Magnetic moments of Cr3BTeO9 (P63)

The starting structure is that of Bi3BTeO9 (P63), with Bi replaced by Cr.

VASP relaxed the atoms and the lattice in PBE+U, with PBE PAW potentials (B, O, Cr_pv, Te), a 520 eV cutoff, Gaussian smearing of 0.05 eV, U = 3.7 eV on Cr d and 3×3×5 k-points along the computed cell's own vectors. r2SCAN was run once at that geometry, with no U, from the same starting spins. Its potential for Cr has the 3p shell in the core. The spins are collinear and spin–orbit coupling is left out, so no moment has an orbital part. An atom's moment is the part within a sphere round it, so the atoms' moments needn't add up to the cell's. In a test, such moments on V to Ni lay typically 0.2 to 0.4 μB from measured ordered moments. In a test, a search of spin orders like the one below ended with antiparallel spins for three in four known antiferromagnets, and with parallel ones for seven in eight ferromagnets.

Computing times, on virtual CPUs of a shared Intel Xeon server
Method | k-points | Work | Runs | Total CPU time
PBE+U (VASP) | 3×3×5 | 1 cell of 28 atoms, relaxed | 4 | 79 min
r2SCAN (VASP) | 3×3×5 | 1 cell of 28 atoms, fixed geometry | 1 | 37 min
A total includes any relaxation, mostly from another method's geometry, and further runs for band edges, spin states, other properties or references, whose cells and meshes can differ.

The PBE+U formation energy is against the pure elements, each relaxed by the same method but with no U on Cr. It includes the fitted corrections of Wang et al. (2021) that the Materials Project uses: −0.687 eV for each O and −1.999 eV for each Cr. In a test on known compounds, such values lay typically 0.05 eV per atom from measured enthalpies, and over 0.18 in one case of ten. It doesn't show whether the crystal is stable against other compounds.

The crystal is hexagonal (P63). Its 28-atom cell in POSCAR format:
Cr3BTeO9
1.0
8.3812 0 0
-4.1906 7.2584 0
0 0 4.7577
B O Cr Te
2 18 6 2
Direct
0 0 0.3652
0 0 0.8652
0.4451 0.2408 0.3435
0.2043 0.4451 0.8435
0.7592 0.2043 0.3435
0.5549 0.7592 0.8435
0.7957 0.5549 0.3435
0.2408 0.7957 0.8435
0.5479 0.4358 0.8871
0.1121 0.5479 0.3871
0.5642 0.1121 0.8871
0.4521 0.5642 0.3871
0.8879 0.4521 0.8871
0.4358 0.8879 0.3871
0.0836 0.1921 0.3656
0.8916 0.0836 0.8656
0.8079 0.8916 0.3656
0.9164 0.8079 0.8656
0.1084 0.9164 0.3656
0.1921 0.1084 0.8656
0.3111 0.3385 0.1163
0.9726 0.3111 0.6163
0.6615 0.9726 0.1163
0.6889 0.6615 0.6163
0.0274 0.6889 0.1163
0.3385 0.0274 0.6163
0.6667 0.3333 0.1154
0.3333 0.6667 0.6154

Spin moments in μB, in the same order of atoms:
PBE+U: 0.02 0.02 −0.02 −0.02 −0.02 −0.02 −0.02 −0.02 −0.02 −0.02 −0.02 −0.02 −0.02 −0.02 −0.03 −0.03 −0.03 −0.03 −0.03 −0.03 2.96 2.96 2.96 2.96 2.96 2.96 0.03 0.03
r2SCAN: 0.02 0.02 0.00 0.00 0.00 0.00 0.00 0.00 −0.01 −0.01 −0.01 −0.01 −0.01 −0.01 −0.02 −0.02 −0.02 −0.02 −0.02 −0.02 2.91 2.91 2.91 2.91 2.91 2.91 0.03 0.03

Net spin moment of the 28-atom cell: PBE+U gives 18.00 μB, r2SCAN gives 18.00 μB
Formation energy: PBE+U gives −2.172 eV/atom
Volume: PBE+U gives 10.34 Å³ per atom

In PBE+U the state given has parallel spins, and a gap at the computed k-points. Its spins started with sizes of 4 μB on Cr. The crystal was first relaxed from a start with parallel spins, and two other patterns of signs were then tried at that geometry. The first state is the one given. The nearest other had antiparallel spins that don't cancel, with a net moment of 12.00 μB for this cell, and lay 1 meV per atom of Cr above it. So small a difference leaves the true order open. The relaxation kept the symmetry of the atoms and their starting spins. Any distortions of under 0.02 Å were then averaged out.